Relaxed structures: NaSmTe2

Superlattices of NaSmTe2 and LiSmTe2 were built with (10-10) interfaces. Each has n planes of Na and then n of Li, and n was varied. Each stands free: its atoms and lattice relaxed, so the two kinds of layer share one in-plane lattice. The two pure crystals are given unstrained, in the same structure.

NaSmTe2 (R-3m), spin-polarized, relaxed in PBEsol (VASP):
{"group": "R-3m", "cell": {"a": 4.495, "c": 21.941}, "sites": [["Na", "3a", 0, 0, 0], ["Sm", "3b", 0, 0, 0.5], ["Te", "6c", 0, 0, 0.2458]]}

NaSmTe2 (R-3m), spin-polarized, relaxed in r2SCAN (VASP):
{"group": "R-3m", "cell": {"a": 4.553, "c": 22.345}, "sites": [["Na", "3a", 0, 0, 0], ["Sm", "3b", 0, 0, 0.5], ["Te", "6c", 0, 0, 0.2467]]}
